Relaxed structures: TiTaCo2Al4

The amount of Zn in TiTaCo2Al4 was varied, by putting it in place of one Al atom (next to 4 Co and 4 Ti) in cells of 32, 16 and 8 atoms. In each cell the atoms and the lattice relaxed.

TiTaCo2Al4 (P4mm), relaxed in LDA (VASP):
{"group": "P4mm", "cell": {"a": 3.794, "c": 7.757}, "sites": [["Al", "1a", 0, 0, 0.4535], ["Al", "1b", 0.5, 0.5, 0.0506], ["Al", "2c", 0, 0.5, 0.7486], ["Co", "2c", 0, 0.5, 0.2526], ["Ta", "1a", 0, 0, 0.0287], ["Ti", "1b", 0.5, 0.5, 0.4648]]}

TiTaCo2Al4 (P4mm), relaxed in HISS (our DFT code):
{"group": "P4mm", "cell": {"a": 3.815, "c": 7.83}, "sites": [["Al", "1a", 0, 0, 0.4447], ["Al", "1b", 0.5, 0.5, 0.0583], ["Al", "2c", 0, 0.5, 0.7499], ["Co", "2c", 0, 0.5, 0.2536], ["Ta", "1a", 0, 0, 0.0272], ["Ti", "1b", 0.5, 0.5, 0.4628]]}

Zn substituting for Al (next to 4 Co and 4 Ti) in TiTaCo2Al4 (P4mm), 6.25% Zn, relaxed in r2SCAN (our DFT code):
{"group": "I4mm", "cell": {"a": 7.668, "c": 15.618}, "sites": [["Al", "2a", 0, 0, 0.727], ["Al", "4b", 0, 0.5, 0.2262], ["Al", "8c", 0.2498, 0.2498, 0.0245], ["Al", "8d", 0, 0.2499, 0.8746], ["Al", "8d", 0, 0.2507, 0.3747], ["Co", "8d", 0, 0.2488, 0.1264], ["Co", "8d", 0, 0.2493, 0.6261], ["Ta", "2a", 0, 0, 0.0132], ["Ta", "2a", 0, 0, 0.5137], ["Ta", "4b", 0, 0.5, 0.0148], ["Ti", "8c", 0.2486, 0.2486, 0.2316], ["Zn", "2a", 0, 0, 0.2327]]}

Zn substituting for Al (next to 4 Co and 4 Ti) in TiTaCo2Al4 (P4mm), 6.25% Zn, relaxed in PBEsol (our DFT code):
{"group": "I4mm", "cell": {"a": 7.652, "c": 15.567}, "sites": [["Al", "2a", 0, 0, 0.7275], ["Al", "4b", 0, 0.5, 0.2264], ["Al", "8c", 0.2497, 0.2497, 0.0243], ["Al", "8d", 0, 0.2501, 0.8744], ["Al", "8d", 0, 0.2505, 0.3744], ["Co", "8d", 0, 0.2482, 0.1266], ["Co", "8d", 0, 0.2491, 0.6261], ["Ta", "2a", 0, 0, 0.0133], ["Ta", "2a", 0, 0, 0.5141], ["Ta", "4b", 0, 0.5, 0.0155], ["Ti", "8c", 0.2484, 0.2484, 0.2312], ["Zn", "2a", 0, 0, 0.2335]]}

Zn substituting for Al (next to 4 Co and 4 Ti) in TiTaCo2Al4 (P4mm), 6.25% Zn, relaxed in HSE06 (our DFT code):
{"group": "I4mm", "cell": {"a": 7.659, "c": 15.675}, "sites": [["Al", "2a", 0, 0, 0.7237], ["Al", "4b", 0, 0.5, 0.2234], ["Al", "8c", 0.2498, 0.2498, 0.0276], ["Al", "8d", 0, 0.2495, 0.8753], ["Al", "8d", 0, 0.2509, 0.3751], ["Co", "8d", 0, 0.2495, 0.6265], ["Co", "8d", 0, 0.2504, 0.1265], ["Ta", "2a", 0, 0, 0.0137], ["Ta", "2a", 0, 0, 0.5132], ["Ta", "4b", 0, 0.5, 0.0139], ["Ti", "8c", 0.2492, 0.2492, 0.2304], ["Zn", "2a", 0, 0, 0.2293]]}

Zn substituting for Al (next to 4 Co and 4 Ti) in TiTaCo2Al4 (P4mm), 6.25% Zn, relaxed in HISS (our DFT code):
{"group": "I4mm", "cell": {"a": 7.648, "c": 15.57}, "sites": [["Al", "2a", 0, 0, 0.7231], ["Al", "4b", 0, 0.5, 0.223], ["Al", "8c", 0.2499, 0.2499, 0.528], ["Al", "8d", 0, 0.2492, 0.8755], ["Al", "8d", 0, 0.251, 0.3752], ["Co", "8d", 0, 0.2498, 0.6266], ["Co", "8d", 0, 0.251, 0.1263], ["Ta", "2a", 0, 0, 0.0148], ["Ta", "2a", 0, 0, 0.5135], ["Ta", "4b", 0, 0.5, 0.0141], ["Ti", "8c", 0.2494, 0.2494, 0.2301], ["Zn", "2a", 0, 0, 0.2279]]}

Zn substituting for Al (next to 4 Co and 4 Ti) in TiTaCo2Al4 (P4mm), 12.5% Zn, relaxed in r2SCAN (our DFT code):
{"group": "I4mm", "cell": {"a": 5.42, "c": 15.595}, "sites": [["Al", "2a", 0, 0, 0.7256], ["Al", "4b", 0, 0.5, 0.024], ["Al", "8c", 0.2499, 0.2499, 0.8745], ["Co", "8c", 0.2482, 0.2482, 0.1262], ["Ta", "2a", 0, 0, 0.0135], ["Ta", "2a", 0, 0, 0.5156], ["Ti", "4b", 0, 0.5, 0.2307], ["Zn", "2a", 0, 0, 0.2332]]}

Zn substituting for Al (next to 4 Co and 4 Ti) in TiTaCo2Al4 (P4mm), 12.5% Zn, relaxed in PBEsol (our DFT code):
{"group": "I4mm", "cell": {"a": 5.408, "c": 15.545}, "sites": [["Al", "2a", 0, 0, 0.7255], ["Al", "4b", 0, 0.5, 0.0238], ["Al", "8c", 0.2499, 0.2499, 0.3742], ["Co", "8c", 0.2474, 0.2474, 0.1264], ["Ta", "2a", 0, 0, 0.0136], ["Ta", "2a", 0, 0, 0.5164], ["Ti", "4b", 0, 0.5, 0.2303], ["Zn", "2a", 0, 0, 0.2342]]}

Zn substituting for Al (next to 4 Co and 4 Ti) in TiTaCo2Al4 (P4mm), 12.5% Zn, relaxed in HSE06 (our DFT code):
{"group": "I4mm", "cell": {"a": 5.419, "c": 15.637}, "sites": [["Al", "2a", 0, 0, 0.7236], ["Al", "4b", 0, 0.5, 0.0268], ["Al", "8c", 0.2497, 0.2497, 0.8752], ["Co", "8c", 0.2496, 0.2496, 0.6262], ["Ta", "2a", 0, 0, 0.0145], ["Ta", "2a", 0, 0, 0.5145], ["Ti", "4b", 0, 0.5, 0.2294], ["Zn", "2a", 0, 0, 0.2295]]}

Zn substituting for Al (next to 4 Co and 4 Ti) in TiTaCo2Al4 (P4mm), 12.5% Zn, relaxed in HISS (our DFT code):
{"group": "I4mm", "cell": {"a": 5.414, "c": 15.516}, "sites": [["Al", "2a", 0, 0, 0.7235], ["Al", "4b", 0, 0.5, 0.0271], ["Al", "8c", 0.2494, 0.2494, 0.8753], ["Co", "8c", 0.2488, 0.2488, 0.6261], ["Ta", "2a", 0, 0, 0.0159], ["Ta", "2a", 0, 0, 0.5143], ["Ti", "4b", 0, 0.5, 0.2291], ["Zn", "2a", 0, 0, 0.2281]]}

Zn substituting for Al (next to 4 Co and 4 Ti) in TiTaCo2Al4 (P4mm), 25% Zn, relaxed in r2SCAN (our DFT code):
8
Lattice="3.8417 0 0 0 3.8417 0 0 0 7.7062" pbc="T T T"
Ta 0 0 0.229
Al 1.921 1.921 0.344
Co 1.921 0 1.952
Co 0 1.921 1.952
Ti 1.921 1.921 3.514
Zn 0 0 3.606
Al 1.921 0 5.76
Al 0 1.921 5.76

Zn substituting for Al (next to 4 Co and 4 Ti) in TiTaCo2Al4 (P4mm), 25% Zn, relaxed in PBEsol (our DFT code):
8
Lattice="3.8303 0 0 0 3.8303 0 0 0 7.6869" pbc="T T T"
Ta 0 0 0.233
Al 1.915 1.915 0.346
Co 1.915 0 1.951
Co 0 1.915 1.951
Ti 1.915 1.915 3.503
Zn 0 0 3.601
Al 1.915 0 5.738
Al 0 1.915 5.738

Zn substituting for Al (next to 4 Co and 4 Ti) in TiTaCo2Al4 (P4mm), 25% Zn, relaxed in LDA (VASP):
8
Lattice="3.8009 0 0 0 3.8009 0 0 0 7.6163" pbc="T T T"
Ta 0 0 0.228
Al 1.9 1.9 0.347
Co 1.9 0 1.943
Co 0 1.9 1.943
Ti 1.9 1.9 3.463
Zn 0 0 3.575
Al 1.9 0 5.675
Al 0 1.9 5.675

Zn substituting for Al (next to 4 Co and 4 Ti) in TiTaCo2Al4 (P4mm), 25% Zn, relaxed in HSE06 (our DFT code):
8
Lattice="3.8448 0 0 0 3.8448 0 0 0 7.725" pbc="T T T"
Ta 0 0 0.237
Al 1.922 1.922 0.381
Co 1.922 0 1.952
Co 0 1.922 1.952
Ti 1.922 1.922 3.498
Zn 0 0 3.58
Al 1.922 0 5.788
Al 0 1.922 5.788

Zn substituting for Al (next to 4 Co and 4 Ti) in TiTaCo2Al4 (P4mm), 25% Zn, relaxed in HISS (our DFT code):
8
Lattice="3.8432 0 0 0 3.8432 0 0 0 7.656" pbc="T T T"
Ta 0 0 0.247
Al 1.922 1.922 0.376
Co 1.922 0 1.933
Co 0 1.922 1.933
Zn 0 0 3.538
Ti 1.922 1.922 3.463
Al 1.922 0 5.739
Al 0 1.922 5.739
